Magnetic moments of Rb4Fe3ZnF12 (R-3m)

The starting structure is that of Cs4CdNi3F12 (R-3m), with Ni replaced by Fe, Cd replaced by Zn, and Cs replaced by Rb.

Method
VASP relaxed the atoms and the lattice in PBE+U, with PBE PAW potentials (F, Fe_pv, Zn, Rb_sv), a 520 eV cutoff, Gaussian smearing of 0.05 eV, U = 5.3 eV on Fe d and 5×5×5 k-points along the computed cell's own vectors. r2SCAN was run once at that geometry, with no U, from the same starting spins. The spins are collinear and spin–orbit coupling is left out, so no moment has an orbital part. An atom's moment is the part within a sphere round it, so the atoms' moments needn't add up to the cell's. In a test, such moments on V to Ni lay typically 0.2 to 0.4 μB from measured ordered moments. In a test, a search of spin orders like the one below ended with antiparallel spins for three in four known antiferromagnets, and with parallel ones for seven in eight ferromagnets.

Computing times, on virtual CPUs of a shared Intel Xeon server
Method | k-points | Work | Runs | Total CPU time
PBE+U (VASP) | 5×5×5 | 1 cell of 20 atoms, relaxed | 5 | 3.7 h
r2SCAN (VASP) | 5×5×5 | 1 cell of 20 atoms, fixed geometry | 1 | 2.6 h
A total includes any relaxation, mostly from another method's geometry, and further runs for band edges, spin states, other properties or references, whose cells and meshes can differ.

The PBE+U formation energy is against the pure elements, each relaxed by the same method but with no U on Fe. It includes the fitted corrections of Wang et al. (2021) that the Materials Project uses: −0.462 eV for each F and −2.256 eV for each Fe. In a test on known compounds, such values lay typically 0.05 eV per atom from measured enthalpies, and over 0.18 in one case of ten. It doesn't show whether the crystal is stable against other compounds.

Results
Net spin moment of the 20-atom cell: PBE+U gives 12.00 μB, r2SCAN gives 12.00 μB
Formation energy: PBE+U gives −2.774 eV/atom
Volume: PBE+U gives 16.05 Å³ per atom

In PBE+U the state given has parallel spins, and a gap at the computed k-points. Its spins started with sizes of 5 μB on Fe. The crystal was first relaxed from a start with parallel spins, and two other patterns of signs were then tried at that geometry. The first state is the one given. The nearest other had antiparallel spins that don't cancel, with a net moment of 4.00 μB for this cell, and lay within 1 meV per atom of Fe of it, above or below. So small a difference leaves the true order open. The relaxation kept the symmetry of the atoms and their starting spins. Any distortions of under 0.02 Å were then averaged out.

Structure
The crystal is trigonal, R-3m (No. 166, hexagonal axes), with a = 6.124 Å, c = 29.654 Å. These and the sites are of the conventional cell, and the computed one has 20 atoms.

Element | Site | Position | Spin moment in PBE+U (μB) | Spin moment in r2SCAN (μB)
F | 18h | 0.0281, 0.5140, 0.1219 | 0.04 | 0.07
F | 18h | 0.1626, 0.3252, 0.0397 | 0.02 | 0.04
Fe | 6c | 0, 0, 0.4073 | 3.78 | 3.70
Fe | 3b | 0, 0, 1/2 | 3.77 | 3.66
Zn | 3a | 0, 0, 0 | 0.02 | 0.02
Rb | 6c | 0, 0, 0.2857 | 0.00 | 0.00
Rb | 6c | 0, 0, 0.1289 | 0.00 | 0.00